Hf4AgZnAlGa5 (P-1)

Hf4AgZnAlGa5 was built from Hf4AgZnAl6 (C2/m; itself made from Hf2AgAl3 by substitution) by replacing 83.3% of the Al by Ga in an ordered pattern.

Method
GPAW relaxed the cell in PBEsol, with GPAW's PBE PAW data sets, plane waves to 500 eV, Gaussian smearing of 0.1 eV. A copy was also relaxed with the machine-learned potential PET-OMAD-S.

Computing times, on virtual CPUs of a shared server
Method | k-points | One run
PBEsol (GPAW) | 7×7×4 | 3.6 min on 8 CPUs
PET-OMAD-S | n/a | under 1 s on 1 CPU
One run is the wall time to compute the 12-atom cell from scratch, at fixed geometry with those k-points, plus any analysis of its bands, orbitals and charges, which differs between methods.

The density of states is a broadened average over interpolated bands, and can be 20% or more from the value at the Fermi level itself.

Properties
Property | PBEsol | PET-OMAD-S
Formation energy (eV/atom) | −0.399 | −0.398
Volume per atom (Å³) | 16.67 | 16.55
Bulk modulus (GPa) | n/a | 119
Density of states within 0.4 eV of E_F (states/eV per atom) | 0.51 | n/a

It has no band gap in PBEsol, and the states at the Fermi level are mainly Hf d.

Stability
At 0 K, PET-OMAD-S finds no imaginary vibration in a supercell of 48 atoms.

Structure
The crystal is triclinic (P-1). Its primitive cell in fractional coordinates:
a, b, c = 5.186, 5.172, 9.086 Å; α, β, γ = 106.88°, 106.97°, 60.72°
Ga 0.5 0 0
Ga 0.2443 0.2519 0.2488
Ga 0 0.5 0.5
Ga 0.7557 0.7481 0.7512
Ga 0.5 0 0.5
Al 0 0.5 0
Zn 0 0 0
Ag 0.5 0.5 0.5
Hf 0.9363 0.9351 0.309
Hf 0.5611 0.5654 0.1846
Hf 0.4389 0.4346 0.8154
Hf 0.0637 0.0649 0.691